RuPt8 (I4/mmm)

The starting structure is a calculated one, made by putting other elements into a structure from the Materials Project or the Crystallography Open Database and relaxing it with the learned potential PET-OMat.

How was it computed?
Structure relaxed by r2SCAN in our DFT code. Also run on that structure: the hybrid HSE06 (our DFT code) and r2SCAN+SOC (our DFT code). Relaxed separately: PBEsol (our DFT code).

Computing times, on virtual CPUs of a shared AMD EPYC server
Method | k-points | One run
r2SCAN (our DFT code) | 9×9×9 | 84 s on 1 CPU
r2SCAN (VASP) | 9×9×9 | not given
PBEsol (our DFT code) | 9×9×9 | 56 s on 1 CPU
r2SCAN+SOC (our DFT code) | 9×9×9 | 2.1 min on 2 CPUs
HSE06 (our DFT code) | 9×9×9 | 83 s on 16 CPUs
HISS (our DFT code) | 9×9×9 | 81 s on 16 CPUs
One run is the wall time to compute the 9-atom cell from scratch, at fixed geometry with those k-points, plus any analysis of its bands, orbitals and charges, which differs between methods.

HSE06 tends to make a metal's bands too wide and its moments too large, so a GGA is often nearer to measurement. The density of states is a broadened average over interpolated bands, and can be 20% or more from the value at the Fermi level itself.

Where are the atoms?
The crystal is tetragonal (I4/mmm). Its primitive cell in POSCAR format:
RuPt8
1.0
-4.17 4.17 1.9532
4.17 -4.17 1.9532
4.17 4.17 -1.9532
Ru Pt
1 8
Direct
0 0 0
0.3361 0.3361 0.6722
0.6639 0.6639 0.3278
0.3361 0.6639 0
0.6639 0.3361 0
0 0.3301 0.3301
0 0.6699 0.6699
0.3301 0 0.3301
0.6699 0 0.6699

What does the calculation predict?
Property | Method and value
Formation energy (eV/atom) | r2SCAN gives 0.019, PBEsol gives 0.017
Volume per atom (Å³) | r2SCAN gives 15.09, PBEsol gives 14.85
Bulk modulus (GPa) | PBEsol gives 294
Density of states at E_F (states/eV per atom) | r2SCAN gives 1.75, HSE06 gives 1.19, PBEsol gives 1.79, r2SCAN+SOC gives 1.56
Shear modulus (GPa) | PBEsol gives 89
Debye temperature from elasticity (K) | PBEsol gives 283
Highest phonon at Γ (cm⁻¹) | PBEsol gives 184

It has no band gap in r2SCAN, and the states at the Fermi level are mainly Pt d and Ru d. It has none in HSE06 or HISS either.

What is known of its stability?
At 0 K, PBEsol finds no imaginary vibration at the zone centre.